Relaxed structures: AlBC

In AlBC, every Al atom was replaced by Zn, Ga or In. Each began in the structure of AlBC, and the atoms and the lattice relaxed within its symmetry.

AlBC (P-6m2), unstable to distortion according to a learned potential, relaxed in r2SCAN (VASP) (doubtful):
{"group": "P-6m2", "cell": {"a": 2.724, "c": 4.454}, "sites": [["Al", "1e", "2/3", "1/3", 0], ["B", "1b", 0, 0, 0.5], ["C", "1d", "1/3", "2/3", 0.5]]}

AlBC (P-6m2), unstable to distortion according to a learned potential, relaxed in PBE (VASP):
{"group": "P-6m2", "cell": {"a": 2.735, "c": 4.523}, "sites": [["Al", "1e", "2/3", "1/3", 0], ["B", "1b", 0, 0, 0.5], ["C", "1d", "1/3", "2/3", 0.5]]}

AlBC (P-6m2), unstable to distortion according to a learned potential, relaxed in PBEsol (Quantum ESPRESSO):
{"group": "P-6m2", "cell": {"a": 2.73, "c": 4.366}, "sites": [["Al", "1e", "2/3", "1/3", 0], ["B", "1b", 0, 0, 0.5], ["C", "1d", "1/3", "2/3", 0.5]]}

AlBC (P-6m2), unstable to distortion according to a learned potential, relaxed in LDA (SIESTA):
{"group": "P-6m2", "cell": {"a": 2.729, "c": 4.338}, "sites": [["Al", "1e", "2/3", "1/3", 0], ["B", "1b", 0, 0, 0.5], ["C", "1d", "1/3", "2/3", 0.5]]}

ZnBC (P-6m2), unstable to distortion according to a learned potential, relaxed in r2SCAN (VASP):
{"group": "P-6m2", "cell": {"a": 2.679, "c": 5.144}, "sites": [["B", "1b", 0, 0, 0.5], ["C", "1d", "1/3", "2/3", 0.5], ["Zn", "1e", "2/3", "1/3", 0]]}

ZnBC (P-6m2), unstable to distortion according to a learned potential, relaxed in PBE (VASP):
{"group": "P-6m2", "cell": {"a": 2.694, "c": 5.171}, "sites": [["B", "1b", 0, 0, 0.5], ["C", "1d", "1/3", "2/3", 0.5], ["Zn", "1e", "2/3", "1/3", 0]]}

GaBC (P-6m2), unstable to distortion according to a learned potential, relaxed in PBE (VASP):
{"group": "P-6m2", "cell": {"a": 2.751, "c": 5.02}, "sites": [["B", "1b", 0, 0, 0.5], ["C", "1d", "1/3", "2/3", 0.5], ["Ga", "1e", "2/3", "1/3", 0]]}

GaBC (P-6m2), unstable to distortion according to a learned potential, relaxed in LDA (SIESTA) (doubtful: it relaxed to a cell whose proportions differ from the given one's by over 8%):
{"group": "P-6m2", "cell": {"a": 2.746, "c": 4.647}, "sites": [["B", "1b", 0, 0, 0.5], ["C", "1d", "1/3", "2/3", 0.5], ["Ga", "1e", "2/3", "1/3", 0]]}

InBC (P-6m2), unstable to distortion according to a learned potential, relaxed in PBEsol (Quantum ESPRESSO):
{"group": "P-6m2", "cell": {"a": 2.834, "c": 5.146}, "sites": [["B", "1b", 0, 0, 0.5], ["C", "1d", "1/3", "2/3", 0.5], ["In", "1e", "2/3", "1/3", 0]]}

InBC (P-6m2), unstable to distortion according to a learned potential, relaxed in LDA (SIESTA):
{"group": "P-6m2", "cell": {"a": 2.833, "c": 5.064}, "sites": [["B", "1b", 0, 0, 0.5], ["C", "1d", "1/3", "2/3", 0.5], ["In", "1e", "2/3", "1/3", 0]]}

GaBC (P-6m2), held on the lattice of AlBC, relaxed in r2SCAN (VASP) (doubtful):
{"group": "P-6m2", "cell": {"a": 2.724, "c": 4.454}, "sites": [["B", "1b", 0, 0, 0.5], ["C", "1d", "1/3", "2/3", 0.5], ["Ga", "1e", "2/3", "1/3", 0]]}

GaBC (P-6m2), held on the lattice of AlBC, relaxed in PBE (VASP):
{"group": "P-6m2", "cell": {"a": 2.735, "c": 4.523}, "sites": [["B", "1b", 0, 0, 0.5], ["C", "1d", "1/3", "2/3", 0.5], ["Ga", "1e", "2/3", "1/3", 0]]}

GaBC (P-6m2), held on the lattice of AlBC, relaxed in LDA (SIESTA):
{"group": "P-6m2", "cell": {"a": 2.729, "c": 4.338}, "sites": [["B", "1b", 0, 0, 0.5], ["C", "1d", "1/3", "2/3", 0.5], ["Ga", "1e", "2/3", "1/3", 0]]}
